Monoclinic Zr2TiMoS8 from first principles

This crystal was built from Zr2TiMoSe8 (P2/m; itself made from ZrTiSe4 by substitution) by replacing Se by S.

rev-vdW-DF2: plane-wave DFT (VASP), gave the structure

Computing times, on virtual CPUs of a shared server
Method | k-points | One run
rev-vdW-DF2 (VASP) | 6×9×3 | 2.2 min on 8 CPUs
One run is the wall time to compute the 12-atom cell from scratch, at fixed geometry with those k-points, plus any analysis of its bands, orbitals and charges, which differs between methods.

A machine-learned potential finds that this structure, once disturbed, distorts and gains at least 16 meV per atom. The density of states is a broadened average over interpolated bands, and can be 20% or more from the value at the Fermi level itself. The formation energy's elemental references include the S8 molecule.

The crystal is monoclinic (P2/m). Its primitive cell in POSCAR format:
Zr2TiMoS8
1.0
0 6.0187 0.0079
3.465 0 0
0 -0.0301 -11.5029
Ti S Zr Mo
1 8 2 1
Direct
0 0 0
0.3204 0 0.1297
0.1529 0.5 0.3709
0.8471 0.5 0.1255
0.6785 0 0.3675
0.3215 0 0.6325
0.1529 0.5 0.8745
0.8472 0.5 0.6291
0.6796 0 0.8703
0.5 0.5 0
0.5 0.5 0.5
0 0 0.5

Property | rev-vdW-DF2
Formation energy (eV/atom) | −1.354
Volume per atom (Å³) | 19.99
Density of states within 0.4 eV of E_F (states/eV per atom) | 0.40

It has no band gap in rev-vdW-DF2, and the states at the Fermi level are mainly Mo d and S p. The tight-binding model GFN1-xTB has no result, as it relaxes the crystal to another structure.